Relaxed structures: CrRh6Sn

In CrRh6Sn, one Sn atom in 4 was replaced by Ga, Sb or Pb. All runs used one cell of 32 atoms, in which the atoms and the lattice relaxed.

Ga substituting for Sn in CrRh6Sn (P4/mmm), 1 in 4, spin-polarized, relaxed in r2SCAN:
{"group": "I4/mmm", "cell": {"a": 7.661, "c": 15.376}, "sites": [["Cr", "4d", 0, 0.5, 0.25], ["Cr", "4e", 0, 0, 0.2502], ["Ga", "2a", 0, 0, 0], ["Rh", "8f", 0.25, 0.25, 0.25], ["Rh", "8h", 0.2444, 0.2444, 0], ["Rh", "16n", 0, 0.2466, 0.1309], ["Rh", "16n", 0, 0.2506, 0.3686], ["Sn", "2b", 0, 0, 0.5], ["Sn", "4c", 0, 0.5, 0]]}

Ga substituting for Sn in CrRh6Sn (P4/mmm), 1 in 4, spin-polarized, relaxed in PBEsol:
{"group": "I4/mmm", "cell": {"a": 7.591, "c": 15.293}, "sites": [["Cr", "4d", 0, 0.5, 0.25], ["Cr", "4e", 0, 0, 0.2501], ["Ga", "2a", 0, 0, 0], ["Rh", "8f", 0.25, 0.25, 0.25], ["Rh", "8h", 0.2442, 0.2442, 0], ["Rh", "16n", 0, 0.247, 0.1326], ["Rh", "16n", 0, 0.2506, 0.3671], ["Sn", "2b", 0, 0, 0.5], ["Sn", "4c", 0, 0.5, 0]]}

Sb substituting for Sn in CrRh6Sn (P4/mmm), 1 in 4, spin-polarized, relaxed in r2SCAN:
{"group": "I4/mmm", "cell": {"a": 7.695, "c": 15.42}, "sites": [["Cr", "4d", 0, 0.5, 0.25], ["Cr", "4e", 0, 0, 0.2507], ["Rh", "8f", 0.25, 0.25, 0.25], ["Rh", "8h", 0.2488, 0.2488, 0], ["Rh", "16n", 0, 0.2498, 0.1322], ["Rh", "16n", 0, 0.2502, 0.368], ["Sb", "2a", 0, 0, 0], ["Sn", "2b", 0, 0, 0.5], ["Sn", "4c", 0, 0.5, 0]]}

Sb substituting for Sn in CrRh6Sn (P4/mmm), 1 in 4, spin-polarized, relaxed in PBEsol:
{"group": "I4/mmm", "cell": {"a": 7.622, "c": 15.339}, "sites": [["Cr", "4d", 0, 0.5, 0.25], ["Cr", "4e", 0, 0, 0.2508], ["Rh", "8f", 0.25, 0.25, 0.25], ["Rh", "8h", 0.2486, 0.2486, 0], ["Rh", "16n", 0, 0.2498, 0.1338], ["Rh", "16n", 0, 0.2503, 0.3665], ["Sb", "2a", 0, 0, 0], ["Sn", "2b", 0, 0, 0.5], ["Sn", "4c", 0, 0.5, 0]]}

Pb substituting for Sn in CrRh6Sn (P4/mmm), 1 in 4, spin-polarized, relaxed in r2SCAN:
{"group": "I4/mmm", "cell": {"a": 7.705, "c": 15.473}, "sites": [["Cr", "4d", 0, 0.5, 0.25], ["Cr", "4e", 0, 0, 0.2498], ["Pb", "2a", 0, 0, 0], ["Rh", "8f", 0.25, 0.25, 0.25], ["Rh", "8h", 0.2465, 0.2465, 0.5], ["Rh", "16n", 0, 0.2496, 0.3674], ["Rh", "16n", 0, 0.2523, 0.1331], ["Sn", "2b", 0, 0, 0.5], ["Sn", "4c", 0, 0.5, 0]]}

Pb substituting for Sn in CrRh6Sn (P4/mmm), 1 in 4, spin-polarized, relaxed in PBEsol:
{"group": "I4/mmm", "cell": {"a": 7.633, "c": 15.387}, "sites": [["Cr", "4d", 0, 0.5, 0.25], ["Cr", "4e", 0, 0, 0.2498], ["Pb", "2a", 0, 0, 0], ["Rh", "8f", 0.25, 0.25, 0.25], ["Rh", "8h", 0.2467, 0.2467, 0.5], ["Rh", "16n", 0, 0.2495, 0.3658], ["Rh", "16n", 0, 0.252, 0.1345], ["Sn", "2b", 0, 0, 0.5], ["Sn", "4c", 0, 0.5, 0]]}
